Relaxed structures: Mo2SSe3

One point defect at a time was put into Mo2SSe3: S vacancy; S-on-Se antisite (site 1 of 3). The perfect cell has 24 atoms. Its lattice was held, and the atoms relaxed.

A neutral S vacancy in Mo2SSe3 (P3m1), 24-atom cell, relaxed in PBE+D3(BJ) (VASP):
{"group": "P3m1", "cell": {"a": 6.489, "c": 12.559}, "sites": [["Mo", "1a", 0, 0, 0.2469], ["Mo", "1c", "2/3", "1/3", 0.7581], ["Mo", "3d", 0.0001, 0.5001, 0.2466], ["Mo", "3d", 0.1649, 0.3298, 0.7582], ["S", "3d", 0.5011, 0.0021, 0.8782], ["Se", "1a", 0, 0, 0.6251], ["Se", "1c", "2/3", "1/3", 0.1121], ["Se", "1c", "2/3", "1/3", 0.3809], ["Se", "3d", 0.0051, 0.5025, 0.6234], ["Se", "3d", 0.1663, 0.3326, 0.1121], ["Se", "3d", 0.1667, 0.3335, 0.3811]]}

A neutral S-on-Se antisite (site 1 of 3) in Mo2SSe3 (P3m1), 24-atom cell, relaxed in PBE+D3(BJ) (VASP):
{"group": "P3m1", "cell": {"a": 6.489, "c": 12.559}, "sites": [["Mo", "1a", 0, 0, 0.7573], ["Mo", "1b", "1/3", "2/3", 0.2491], ["Mo", "3d", 0.33, 0.165, 0.2492], ["Mo", "3d", 0.5001, 0.0002, 0.7569], ["S", "1a", 0, 0, 0.3703], ["S", "1b", "1/3", "2/3", 0.8779], ["S", "3d", 0.3336, 0.1668, 0.878], ["Se", "1a", 0, 0, 0.1124], ["Se", "1b", "1/3", "2/3", 0.6216], ["Se", "3d", 0.3325, 0.1663, 0.6214], ["Se", "3d", 0.5001, 0.0001, 0.3833], ["Se", "3d", 0.5002, 0.0005, 0.115]]}
